Relaxed structures: Be2Sn2PAs3

Biaxial strain was applied to Be2Sn2PAs3 in the (001) plane. Positive strain is tensile. Indices refer to the conventional cell of the ordered crystal (C2). On the tetragonal axes of the simpler crystal in which P and As aren't told apart, (001) is of the type {101}. The atoms and the rest of the lattice relaxed, so that the only stress is the imposed one.

Be2Sn2PAs3 (C2), relaxed in rMS-RPBEl (VASP):
{"group": "C2", "cell": {"a": 12.547, "b": 5.6, "c": 5.593, "beta": 116.3}, "sites": [["As", "2a", 0, 0.7939, 0], ["As", "4c", 0.2499, 0.2434, 0.3058], ["Be", "4c", 0.1209, 0.9993, 0.3802], ["P", "2b", 0, 0.1945, 0.5], ["Sn", "4c", 0.1245, 0.4868, 0.8692]]}

Be2Sn2PAs3 (C2), -1.5% biaxial strain in the (001) plane, relaxed in HSE06 (our DFT code):
{"group": "C2", "cell": {"a": 12.26, "b": 5.466, "c": 5.589, "beta": 116.02}, "sites": [["As", "2a", 0, 0.7974, 0], ["As", "4c", 0.2497, 0.2444, 0.3043], ["Be", "4c", 0.1213, 0.9984, 0.3798], ["P", "2b", 0, 0.1937, 0.5], ["Sn", "4c", 0.124, 0.4854, 0.8696]]}

Be2Sn2PAs3 (C2), -1.5% biaxial strain in the (001) plane, relaxed in PBEsol (our DFT code):
{"group": "C2", "cell": {"a": 12.232, "b": 5.446, "c": 5.572, "beta": 115.98}, "sites": [["As", "2a", 0, 0.8012, 0], ["As", "4c", 0.2497, 0.2444, 0.3082], ["Be", "4c", 0.1211, 0.9982, 0.3798], ["P", "2b", 0, 0.1905, 0.5], ["Sn", "4c", 0.1242, 0.4853, 0.8699]]}

Be2Sn2PAs3 (C2), -1.5% biaxial strain in the (001) plane, relaxed in r2SCAN (our DFT code):
{"group": "C2", "cell": {"a": 12.286, "b": 5.479, "c": 5.601, "beta": 116.01}, "sites": [["As", "2a", 0, 0.7973, 0], ["As", "4c", 0.2497, 0.2444, 0.3043], ["Be", "4c", 0.1213, 0.9984, 0.3797], ["P", "2b", 0, 0.1935, 0.5], ["Sn", "4c", 0.1241, 0.4855, 0.8698]]}

Be2Sn2PAs3 (C2), -1.5% biaxial strain in the (001) plane, relaxed in rMS-RPBEl (VASP):
{"group": "C2", "cell": {"a": 12.359, "b": 5.516, "c": 5.632, "beta": 116.0}, "sites": [["As", "2a", 0, 0.7968, 0], ["As", "4c", 0.2496, 0.2447, 0.3053], ["Be", "4c", 0.1208, 0.9987, 0.3795], ["P", "2b", 0, 0.1935, 0.5], ["Sn", "4c", 0.1245, 0.4852, 0.8694]]}

Be2Sn2PAs3 (C2), +1.5% biaxial strain in the (001) plane, relaxed in HSE06 (our DFT code):
{"group": "C2", "cell": {"a": 12.515, "b": 5.633, "c": 5.508, "beta": 115.43}, "sites": [["As", "2a", 0, 0.2081, 0], ["As", "4c", 0.2494, 0.2581, 0.8044], ["Be", "4c", 0.1214, 0.0001, 0.8619], ["P", "2b", 0, 0.8037, 0.5], ["Sn", "4c", 0.1241, 0.5122, 0.378]]}

Be2Sn2PAs3 (C2), +1.5% biaxial strain in the (001) plane, relaxed in PBEsol (our DFT code):
{"group": "C2", "cell": {"a": 12.484, "b": 5.612, "c": 5.479, "beta": 115.33}, "sites": [["As", "2a", 0, 0.2044, 0], ["As", "4c", 0.2493, 0.2584, 0.8088], ["Be", "4c", 0.1213, 0.9997, 0.8614], ["P", "2b", 0, 0.8073, 0.5], ["Sn", "4c", 0.1242, 0.5123, 0.3779]]}

Be2Sn2PAs3 (C2), +1.5% biaxial strain in the (001) plane, relaxed in r2SCAN (our DFT code):
{"group": "C2", "cell": {"a": 12.544, "b": 5.646, "c": 5.519, "beta": 115.43}, "sites": [["As", "2a", 0, 0.208, 0], ["As", "4c", 0.2494, 0.2581, 0.8045], ["Be", "4c", 0.1214, 0.0002, 0.862], ["P", "2b", 0, 0.8039, 0.5], ["Sn", "4c", 0.1242, 0.512, 0.378]]}

Be2Sn2PAs3 (C2), +1.5% biaxial strain in the (001) plane, relaxed in rMS-RPBEl (VASP):
{"group": "C2", "cell": {"a": 12.62, "b": 5.684, "c": 5.555, "beta": 115.45}, "sites": [["As", "2a", 0, 0.2085, 0], ["As", "4c", 0.2495, 0.2576, 0.8055], ["Be", "4c", 0.1211, 0.9998, 0.8614], ["P", "2b", 0, 0.8044, 0.5], ["Sn", "4c", 0.1243, 0.5124, 0.3792]]}

Be2Sn2PAs3 (C2), +3% biaxial strain in the (001) plane, relaxed in HSE06 (our DFT code):
{"group": "C2", "cell": {"a": 12.561, "b": 5.716, "c": 5.468, "beta": 114.3}, "sites": [["As", "2a", 0, 0.2106, 0], ["As", "4c", 0.2489, 0.259, 0.8042], ["Be", "4c", 0.1214, 0.9997, 0.8615], ["P", "2b", 0, 0.8022, 0.5], ["Sn", "4c", 0.1241, 0.5112, 0.3779]]}

Be2Sn2PAs3 (C2), +3% biaxial strain in the (001) plane, relaxed in PBEsol (our DFT code):
{"group": "C2", "cell": {"a": 12.532, "b": 5.695, "c": 5.432, "beta": 114.16}, "sites": [["As", "2a", 0, 0.207, 0], ["As", "4c", 0.2488, 0.2592, 0.809], ["Be", "4c", 0.1214, 0.9991, 0.861], ["P", "2b", 0, 0.8061, 0.5], ["Sn", "4c", 0.1242, 0.5114, 0.3778]]}

Be2Sn2PAs3 (C2), +3% biaxial strain in the (001) plane, relaxed in r2SCAN (our DFT code):
{"group": "C2", "cell": {"a": 12.591, "b": 5.729, "c": 5.478, "beta": 114.3}, "sites": [["As", "2a", 0, 0.2105, 0], ["As", "4c", 0.2489, 0.2588, 0.8044], ["Be", "4c", 0.1215, 0.9999, 0.8617], ["P", "2b", 0, 0.8026, 0.5], ["Sn", "4c", 0.1242, 0.511, 0.3779]]}

Be2Sn2PAs3 (C2), +3% biaxial strain in the (001) plane, relaxed in rMS-RPBEl (VASP):
{"group": "C2", "cell": {"a": 12.663, "b": 5.768, "c": 5.516, "beta": 114.32}, "sites": [["As", "2a", 0, 0.2105, 0], ["As", "4c", 0.249, 0.2591, 0.8053], ["Be", "4c", 0.1211, 0.9997, 0.8605], ["P", "2b", 0, 0.8025, 0.5], ["Sn", "4c", 0.1244, 0.511, 0.378]]}

Be2Sn2PAs3 (C2), +3% biaxial strain in the (001) plane, other dimensions held, relaxed in HSE06 (our DFT code):
{"group": "C2", "cell": {"a": 12.616, "b": 5.716, "c": 5.581, "beta": 115.08}, "sites": [["As", "2a", 0, 0.2108, 0], ["As", "4c", 0.2491, 0.2585, 0.8018], ["Be", "4c", 0.1213, 0, 0.8616], ["P", "2b", 0, 0.8016, 0.5], ["Sn", "4c", 0.1241, 0.5115, 0.378]]}

Be2Sn2PAs3 (C2), +3% biaxial strain in the (001) plane, other dimensions held, relaxed in PBEsol (our DFT code):
{"group": "C2", "cell": {"a": 12.586, "b": 5.695, "c": 5.559, "beta": 115.03}, "sites": [["As", "2a", 0, 0.2072, 0], ["As", "4c", 0.2491, 0.2588, 0.8062], ["Be", "4c", 0.1212, 0.9995, 0.861], ["P", "2b", 0, 0.8054, 0.5], ["Sn", "4c", 0.1242, 0.5117, 0.378]]}

Be2Sn2PAs3 (C2), +3% biaxial strain in the (001) plane, other dimensions held, relaxed in r2SCAN (our DFT code):
{"group": "C2", "cell": {"a": 12.645, "b": 5.729, "c": 5.593, "beta": 115.09}, "sites": [["As", "2a", 0, 0.2106, 0], ["As", "4c", 0.2492, 0.2584, 0.8021], ["Be", "4c", 0.1214, 0.0002, 0.8617], ["P", "2b", 0, 0.8019, 0.5], ["Sn", "4c", 0.1242, 0.5114, 0.3779]]}

Be2Sn2PAs3 (C2), +3% biaxial strain in the (001) plane, other dimensions held, relaxed in rMS-RPBEl (VASP):
{"group": "C2", "cell": {"a": 12.716, "b": 5.768, "c": 5.627, "beta": 115.08}, "sites": [["As", "2a", 0, 0.2106, 0], ["As", "4c", 0.2493, 0.2585, 0.8029], ["Be", "4c", 0.1211, 0, 0.8607], ["P", "2b", 0, 0.8022, 0.5], ["Sn", "4c", 0.1242, 0.5114, 0.3784]]}
